Relaxed structures: Sr2MgRhO6

One point defect at a time was put into Sr2MgRhO6: O vacancy (6-fold site); O vacancy (4-fold site); Sr vacancy. The perfect cell has 30 atoms. Its lattice was held, and the atoms relaxed.

Sr2MgRhO6 (I4/m), spin-polarized, not the ground state, relaxed in PBEsol (doubtful):
{"group": "I4/m", "cell": {"a": 5.502, "c": 7.91}, "sites": [["Mg", "2a", 0, 0, 0], ["O", "4e", 0, 0, 0.2574], ["O", "8h", 0.2058, 0.7198, 0.5], ["Rh", "2b", 0, 0, 0.5], ["Sr", "4d", 0, 0.5, 0.25]]}

A neutral O vacancy (6-fold site) in Sr2MgRhO6 (I4/m), 30-atom cell, spin-polarized, not the ground state, relaxed in r2SCAN:
29
Lattice="0 5.5307 0 5.5307 0 0 2.7653 -2.7653 -11.9225" pbc="T T T"
O 6.848 -1.449 -11.776
O 4.082 -1.318 -11.776
Rh 5.531 0 -11.826
O 6.98 1.318 -11.776
O 4.213 1.449 -11.776
Sr 2.765 0 -9.998
Sr 5.531 2.765 -9.998
O 5.531 0 -9.95
O 4.239 -1.586 -8.09
O 7.117 -1.292 -8.09
O 3.944 1.292 -8.09
O 6.823 1.586 -8.09
Mg 5.531 0 -7.967
Rh 2.765 2.765 -7.851
O 5.531 0 -5.975
O 2.765 2.765 -6.001
Sr 2.765 0 -5.915
Sr 5.531 2.765 -5.915
Rh 5.531 0 -4.019
O 1.536 1.171 -3.997
O 4.36 1.536 -3.997
O 1.171 3.995 -3.997
O 3.995 4.36 -3.997
Mg 2.765 2.765 -3.88
O 5.531 0 -2.091
Sr 2.765 0 -1.972
Sr 5.531 2.765 -1.972
O 2.765 2.765 -1.833
Mg 5.531 0 -0.194

A neutral O vacancy (6-fold site) in Sr2MgRhO6 (I4/m), 30-atom cell, spin-polarized, not the ground state, relaxed in PBEsol:
29
Lattice="0 5.5025 0 5.5025 0 0 2.7512 -2.7512 -11.8645" pbc="T T T"
Rh 5.502 0 -11.77
O 6.79 -1.463 -11.719
O 4.04 -1.287 -11.719
O 6.965 1.287 -11.719
O 4.215 1.463 -11.719
Sr 2.751 0 -9.949
O 5.502 0 -9.893
Sr 5.502 2.751 -9.949
O 4.251 -1.609 -8.046
O 7.112 -1.252 -8.046
O 3.893 1.252 -8.046
O 6.754 1.609 -8.046
Mg 5.502 0 -7.925
Rh 2.751 2.751 -7.817
O 2.751 2.751 -5.965
Sr 2.751 0 -5.897
O 5.502 0 -5.943
Sr 5.502 2.751 -5.897
Rh 5.502 0 -4.001
O 1.557 1.136 -3.978
O 4.367 1.557 -3.978
O 1.136 3.945 -3.978
O 3.945 4.367 -3.978
Mg 2.751 2.751 -3.864
O 5.502 0 -2.082
Sr 2.751 0 -1.962
Sr 5.502 2.751 -1.962
O 2.751 2.751 -1.833
Mg 5.502 0 -0.184

A neutral O vacancy (4-fold site) in Sr2MgRhO6 (I4/m), 30-atom cell, spin-polarized, not the ground state, relaxed in r2SCAN:
29
Lattice="0 5.5307 0 5.5307 0 0 2.7653 -2.7653 -11.9225" pbc="T T T"
O 5.374 -0.097 -10.055
O 2.854 2.887 -9.938
Sr 5.516 2.783 -9.818
Sr 2.746 0.017 -9.702
O 6.867 1.495 -8.06
Rh 2.769 2.796 -7.951
O 4.189 -1.463 -7.9
O 7.006 -1.317 -7.945
Mg 5.519 0.018 -7.911
O 4.041 1.361 -7.945
O 2.727 2.76 -6.038
Sr 5.535 2.779 -5.987
Sr 2.77 0.014 -5.936
O 5.492 -0.006 -5.885
Rh 5.535 0.03 -3.971
O 1.424 1.302 -4.022
O 4.241 1.448 -3.977
Mg 2.754 2.783 -4.011
O 1.275 4.126 -3.977
O 4.101 4.26 -3.863
Sr 5.512 2.782 -2.22
Sr 2.75 0.018 -2.104
O 5.619 0.122 -1.985
O 2.609 2.668 -1.868
O 3.838 1.111 0
Rh 2.88 2.817 0
O 4.574 3.619 0
O 1.736 4.415 0
Mg 5.441 5.389 0

A neutral O vacancy (4-fold site) in Sr2MgRhO6 (I4/m), 30-atom cell, spin-polarized, not the ground state, relaxed in PBEsol:
29
Lattice="0 5.5025 0 5.5025 0 0 2.7512 -2.7512 -11.8645" pbc="T T T"
O 5.376 -0.089 -9.987
O 2.838 2.891 -9.905
Sr 5.466 2.775 -9.74
Sr 2.744 0.019 -9.628
O 6.828 1.501 -8.016
O 4.176 -1.447 -7.863
O 6.974 -1.295 -7.898
Mg 5.496 0.028 -7.871
O 4.023 1.358 -7.912
Rh 2.754 2.791 -7.915
O 2.719 2.752 -6.008
Sr 5.511 2.776 -5.958
Sr 2.76 0.025 -5.906
O 5.47 0 -5.856
O 1.425 1.305 -4.001
O 4.222 1.457 -3.966
Mg 2.745 2.779 -3.994
O 1.272 4.109 -3.952
Rh 5.505 0.04 -3.949
O 4.077 4.252 -3.848
Sr 5.495 2.77 -2.237
Sr 2.715 0.024 -2.124
O 5.589 0.14 -1.959
O 2.625 2.662 -1.878
O 3.705 1.035 0
Rh 2.869 2.785 0
O 4.599 3.52 0
O 1.731 4.345 0
Mg 5.387 5.345 0

A neutral Sr vacancy in Sr2MgRhO6 (I4/m), 30-atom cell, spin-polarized, not the ground state, relaxed in r2SCAN:
{"group": "I-4", "cell": {"a": 5.531, "c": 23.845}, "sites": [["Mg", "2b", 0, 0, 0.5], ["Mg", "4e", 0, 0, 0.1688], ["O", "4e", 0, 0, 0.081], ["O", "4e", 0, 0, 0.2537], ["O", "4e", 0, 0, 0.4147], ["O", "8g", 0.2045, 0.2788, 0.9991], ["O", "8g", 0.2301, 0.256, 0.3353], ["O", "8g", 0.2421, 0.2438, 0.6643], ["Rh", "2a", 0, 0, 0], ["Rh", "4e", 0, 0, 0.3327], ["Sr", "2c", 0, 0.5, 0.25], ["Sr", "4f", 0, 0.5, 0.0824], ["Sr", "4f", 0, 0.5, 0.5872]]}

A neutral Sr vacancy in Sr2MgRhO6 (I4/m), 30-atom cell, spin-polarized, not the ground state, relaxed in PBEsol (doubtful):
{"group": "I-4", "cell": {"a": 5.502, "c": 23.729}, "sites": [["Mg", "2b", 0, 0, 0.5], ["Mg", "4e", 0, 0, 0.1698], ["O", "4e", 0, 0, 0.0808], ["O", "4e", 0, 0, 0.2547], ["O", "4e", 0, 0, 0.4146], ["O", "8g", 0.1945, 0.2876, 0.9992], ["O", "8g", 0.2251, 0.2621, 0.3355], ["O", "8g", 0.2351, 0.2493, 0.6638], ["Rh", "2a", 0, 0, 0], ["Rh", "4e", 0, 0, 0.3327], ["Sr", "2c", 0, 0.5, 0.25], ["Sr", "4f", 0, 0.5, 0.0851], ["Sr", "4f", 0, 0.5, 0.5887]]}
